Relaxed structures: SnSi3

A uniaxial stress strained SnSi3 along [001]. Positive strain is tensile. Indices refer to the conventional cell of the ordered crystal (Fmm2). On the tetragonal axes of the simpler crystal in which Si and Sn aren't told apart, [001] is of the type <110>. The atoms and the rest of the lattice relaxed, so that the only stress is the imposed one.

SnSi3 (Fmm2), +1% uniaxial strain along [001], relaxed in PBEsol (VASP):
{"group": "Fmm2", "cell": {"a": 4.01, "b": 9.571, "c": 10.268}, "sites": [["Si", "4a", 0, 0, 0.1644], ["Si", "8c", 0, 0.1832, 0.0086], ["Sn", "4a", 0, 0, 0.8185]]}

SnSi3 (Fmm2), +2% uniaxial strain along [001], relaxed in PBEsol (VASP):
{"group": "Fmm2", "cell": {"a": 4.005, "b": 9.524, "c": 10.369}, "sites": [["Si", "4a", 0, 0, 0.1647], ["Si", "8c", 0, 0.1827, 0.0085], ["Sn", "4a", 0, 0, 0.8184]]}

SnSi3 (Fmm2), +3% uniaxial strain along [001], relaxed in PBEsol (VASP):
{"group": "Fmm2", "cell": {"a": 4.0, "b": 9.478, "c": 10.471}, "sites": [["Si", "4a", 0, 0, 0.8351], ["Si", "8c", 0, 0.1822, 0.9916], ["Sn", "4a", 0, 0, 0.1817]]}

SnSi3 (Fmm2), +3% uniaxial strain along [001], other dimensions held, relaxed in PBEsol (VASP):
{"group": "Fmm2", "cell": {"a": 4.016, "b": 9.617, "c": 10.471}, "sites": [["Si", "4a", 0, 0, 0.1642], ["Si", "8c", 0, 0.1823, 0.0085], ["Sn", "4a", 0, 0, 0.8187]]}
